Relaxed structures: NbSnS2Se2

In NbSnS2Se2, one Sn atom in 4 was replaced by Al, Sb or Bi. All runs used one cell of 24 atoms, in which the atoms and the lattice relaxed.

NbSnS2Se2 (P-3m1), relaxed in HSE06+D3(BJ):
{"group": "P-3m1", "cell": {"a": 3.524, "c": 11.626}, "sites": [["Nb", "1a", 0, 0, 0], ["S", "2d", "1/3", "2/3", 0.3718], ["Se", "2d", "1/3", "2/3", 0.8619], ["Sn", "1b", 0, 0, 0.5]]}

Al substituting for Sn in NbSnS2Se2 (P-3m1), 1 in 4, relaxed in r2SCAN+D3(BJ):
{"group": "P-3m1", "cell": {"a": 7.11, "c": 11.792}, "sites": [["Al", "1b", 0, 0, 0.5], ["Nb", "1a", 0, 0, 0], ["Nb", "3e", 0, 0.5, 0], ["S", "2d", "1/3", "2/3", 0.3726], ["S", "6i", 0.1603, 0.3207, 0.6209], ["Se", "2d", "1/3", "2/3", 0.8629], ["Se", "6i", 0.1665, 0.333, 0.1368], ["Sn", "3f", 0, 0.5, 0.5]]}

Al substituting for Sn in NbSnS2Se2 (P-3m1), 1 in 4, relaxed in rVV10:
{"group": "P-3m1", "cell": {"a": 7.224, "c": 11.84}, "sites": [["Al", "1b", 0, 0, 0.5], ["Nb", "1a", 0, 0, 0], ["Nb", "3e", 0, 0.5, 0], ["S", "2d", "1/3", "2/3", 0.3702], ["S", "6i", 0.1594, 0.3187, 0.6228], ["Se", "2d", "1/3", "2/3", 0.8609], ["Se", "6i", 0.1665, 0.333, 0.1387], ["Sn", "3f", 0, 0.5, 0.5]]}

Al substituting for Sn in NbSnS2Se2 (P-3m1), 1 in 4, relaxed in HSE06+D3(BJ):
{"group": "P-3m1", "cell": {"a": 6.987, "c": 11.421}, "sites": [["Al", "1b", 0, 0, 0.5], ["Nb", "1a", 0, 0, 0], ["Nb", "3e", 0, 0.5, 0], ["S", "2d", "1/3", "2/3", 0.3683], ["S", "6i", 0.1601, 0.3203, 0.6251], ["Se", "2d", "1/3", "2/3", 0.8578], ["Se", "6i", 0.1665, 0.333, 0.1418], ["Sn", "3f", 0, 0.5, 0.5]]}

Sb substituting for Sn in NbSnS2Se2 (P-3m1), 1 in 4, relaxed in r2SCAN+D3(BJ):
{"group": "P-3m1", "cell": {"a": 7.183, "c": 12.13}, "sites": [["Nb", "1a", 0, 0, 0], ["Nb", "3e", 0, 0.5, 0], ["S", "2d", "1/3", "2/3", 0.3774], ["S", "6i", 0.1707, 0.3414, 0.625], ["Sb", "1b", 0, 0, 0.5], ["Se", "2d", "1/3", "2/3", 0.8685], ["Se", "6i", 0.1666, 0.3333, 0.1318], ["Sn", "3f", 0, 0.5, 0.5]]}

Sb substituting for Sn in NbSnS2Se2 (P-3m1), 1 in 4, relaxed in rVV10:
{"group": "P-3m1", "cell": {"a": 7.316, "c": 12.05}, "sites": [["Nb", "1a", 0, 0, 0], ["Nb", "3e", 0, 0.5, 0], ["S", "2d", "1/3", "2/3", 0.3736], ["S", "6i", 0.1713, 0.3425, 0.629], ["Sb", "1b", 0, 0, 0.5], ["Se", "2d", "1/3", "2/3", 0.8659], ["Se", "6i", 0.1666, 0.3332, 0.1347], ["Sn", "3f", 0, 0.5, 0.5]]}

Sb substituting for Sn in NbSnS2Se2 (P-3m1), 1 in 4, relaxed in HSE06+D3(BJ):
{"group": "P-3m1", "cell": {"a": 7.059, "c": 11.656}, "sites": [["Nb", "1a", 0, 0, 0], ["Nb", "3e", 0, 0.5, 0], ["S", "2d", "1/3", "2/3", 0.3725], ["S", "6i", 0.1702, 0.3404, 0.63], ["Sb", "1b", 0, 0, 0.5], ["Se", "2d", "1/3", "2/3", 0.8627], ["Se", "6i", 0.1666, 0.3332, 0.1377], ["Sn", "3f", 0, 0.5, 0.5]]}

Bi substituting for Sn in NbSnS2Se2 (P-3m1), 1 in 4, relaxed in r2SCAN+D3(BJ):
{"group": "P-3m1", "cell": {"a": 7.233, "c": 12.068}, "sites": [["Bi", "1b", 0, 0, 0.5], ["Nb", "1a", 0, 0, 0], ["Nb", "3e", 0, 0.5, 0], ["S", "2d", "1/3", "2/3", 0.3766], ["S", "6i", 0.1761, 0.3522, 0.6275], ["Se", "2d", "1/3", "2/3", 0.8692], ["Se", "6i", 0.1666, 0.3332, 0.1318], ["Sn", "3f", 0, 0.5, 0.5]]}

Bi substituting for Sn in NbSnS2Se2 (P-3m1), 1 in 4, relaxed in rVV10:
{"group": "P-3m1", "cell": {"a": 7.364, "c": 11.994}, "sites": [["Bi", "1b", 0, 0, 0.5], ["Nb", "1a", 0, 0, 0], ["Nb", "3e", 0, 0.5, 0], ["S", "2d", "1/3", "2/3", 0.3729], ["S", "6i", 0.1761, 0.3522, 0.6313], ["Se", "2d", "1/3", "2/3", 0.8668], ["Se", "6i", 0.1665, 0.3331, 0.1348], ["Sn", "3f", 0, 0.5, 0.5]]}

Bi substituting for Sn in NbSnS2Se2 (P-3m1), 1 in 4, relaxed in HSE06+D3(BJ):
{"group": "P-3m1", "cell": {"a": 7.11, "c": 11.594}, "sites": [["Bi", "1b", 0, 0, 0.5], ["Nb", "1a", 0, 0, 0], ["Nb", "3e", 0, 0.5, 0], ["S", "2d", "1/3", "2/3", 0.3717], ["S", "6i", 0.1761, 0.3522, 0.633], ["Se", "2d", "1/3", "2/3", 0.8635], ["Se", "6i", 0.1665, 0.333, 0.1379], ["Sn", "3f", 0, 0.5, 0.5]]}
